Computed properties of Co3Ni2Ge2Si3 (Cmmm)

The starting structure is that of CoSi (Pm-3m), with 2/5 of the Si replaced by Ge and 2/5 of the Co replaced by Ni in one ordered arrangement.

We optimised the atoms and lattice with plane-wave PBE+D3(BJ) in VASP, keeping the symmetry. We then ran r2SCAN+rVV10 (VASP) and all-electron LDA (FLEUR) on the result.

Computing times, on virtual CPUs of a shared server
Method | k-points | One run
PBE+D3(BJ) (VASP) | 12×8×8 | not given
LDA (FLEUR) | 12×8×8 | 26 min on 8 CPUs
r2SCAN+rVV10 (VASP) | 12×8×8 | not given
One run is the wall time to compute the 10-atom cell from scratch, at fixed geometry with those k-points, plus any analysis of its bands, orbitals and charges, which differs between methods.

A machine-learned potential finds that this structure, once disturbed, distorts and gains at least 23 meV per atom. The density of states is a broadened average over interpolated bands, and can be 20% or more from the value at the Fermi level itself. The spins were started parallel, and another order may lie lower.

The crystal is orthorhombic (Cmmm). Its primitive cell in extended XYZ format, in Å:
10
Lattice="0 0 -2.7335 -3.8529 0 0 -1.9265 11.322 0" pbc="T T T"
Si -3.853 9.347 -1.367
Si 0 0 -1.367
Si -1.926 1.975 -1.367
Co -3.853 1.885 0
Co -1.926 9.437 0
Co -1.926 0 0
Ni -1.926 3.83 0
Ni -3.853 7.492 0
Ge -3.853 4.508 -1.367
Ge -1.926 6.814 -1.367

Method | Formation energy (eV/atom) | Spin moment per atom (μB) | Volume per atom (Å³) | Density of states at E_F (states/eV per atom)
PBE+D3(BJ) | −0.380 | 0.17 | 11.92 | 0.56
r2SCAN+rVV10 | n/a | 0.26 | n/a | 0.33
LDA | n/a | 0.06 | n/a | 0.74

It has no band gap in PBE+D3(BJ), and the states at the Fermi level are mainly Co d and Ni d.